Relaxed structures: Ti4MoRu3

In Ti4MoRu3, every Ru atom was replaced by Al or Rh. Each began in the structure of Ti4MoRu3, and the atoms and the lattice relaxed within its symmetry.

Ti4MoRu3 (P4/mmm), relaxed in r2SCAN (VASP):
{"group": "P4/mmm", "cell": {"a": 3.078, "c": 12.481}, "sites": [["Mo", "1c", 0.5, 0.5, 0], ["Ru", "1d", 0.5, 0.5, 0.5], ["Ru", "2h", 0.5, 0.5, 0.2551], ["Ti", "2g", 0, 0, 0.1297], ["Ti", "2g", 0, 0, 0.3764]]}

Ti4MoRu3 (P4/mmm), relaxed in r2SCAN-L (VASP):
{"group": "P4/mmm", "cell": {"a": 3.085, "c": 12.513}, "sites": [["Mo", "1c", 0.5, 0.5, 0], ["Ru", "1d", 0.5, 0.5, 0.5], ["Ru", "2h", 0.5, 0.5, 0.255], ["Ti", "2g", 0, 0, 0.1295], ["Ti", "2g", 0, 0, 0.3764]]}

Ti4MoAl3 (P4/mmm), unstable to distortion according to a learned potential, relaxed in r2SCAN (VASP):
{"group": "P4/mmm", "cell": {"a": 3.272, "c": 11.969}, "sites": [["Al", "1d", 0.5, 0.5, 0.5], ["Al", "2h", 0.5, 0.5, 0.248], ["Mo", "1c", 0.5, 0.5, 0], ["Ti", "2g", 0, 0, 0.1198], ["Ti", "2g", 0, 0, 0.3775]]}

Ti4MoAl3 (P4/mmm), unstable to distortion according to a learned potential, relaxed in r2SCAN-L (VASP):
{"group": "P4/mmm", "cell": {"a": 3.272, "c": 11.914}, "sites": [["Al", "1d", 0.5, 0.5, 0.5], ["Al", "2h", 0.5, 0.5, 0.2482], ["Mo", "1c", 0.5, 0.5, 0], ["Ti", "2g", 0, 0, 0.1209], ["Ti", "2g", 0, 0, 0.3777]]}

Ti4MoRh3 (P4/mmm), relaxed in r2SCAN-L (VASP):
{"group": "P4/mmm", "cell": {"a": 3.137, "c": 12.306}, "sites": [["Mo", "1c", 0.5, 0.5, 0], ["Rh", "1d", 0.5, 0.5, 0.5], ["Rh", "2h", 0.5, 0.5, 0.2568], ["Ti", "2g", 0, 0, 0.1224], ["Ti", "2g", 0, 0, 0.375]]}

Ti4MoAl3 (P4/mmm), held on the lattice of Ti4MoRu3, relaxed in r2SCAN (VASP):
{"group": "P4/mmm", "cell": {"a": 3.078, "c": 12.481}, "sites": [["Al", "1d", 0.5, 0.5, 0.5], ["Al", "2h", 0.5, 0.5, 0.2437], ["Mo", "1c", 0.5, 0.5, 0], ["Ti", "2g", 0, 0, 0.1161], ["Ti", "2g", 0, 0, 0.3724]]}

Ti4MoAl3 (P4/mmm), held on the lattice of Ti4MoRu3, relaxed in PBEsol (VASP):
{"group": "P4/mmm", "cell": {"a": 3.053, "c": 12.366}, "sites": [["Al", "1d", 0.5, 0.5, 0.5], ["Al", "2h", 0.5, 0.5, 0.2432], ["Mo", "1c", 0.5, 0.5, 0], ["Ti", "2g", 0, 0, 0.1154], ["Ti", "2g", 0, 0, 0.3719]]}

Ti4MoAl3 (P4/mmm), held on the lattice of Ti4MoRu3, relaxed in r2SCAN-L (VASP):
{"group": "P4/mmm", "cell": {"a": 3.085, "c": 12.513}, "sites": [["Al", "1d", 0.5, 0.5, 0.5], ["Al", "2h", 0.5, 0.5, 0.2444], ["Mo", "1c", 0.5, 0.5, 0], ["Ti", "2g", 0, 0, 0.117], ["Ti", "2g", 0, 0, 0.3727]]}
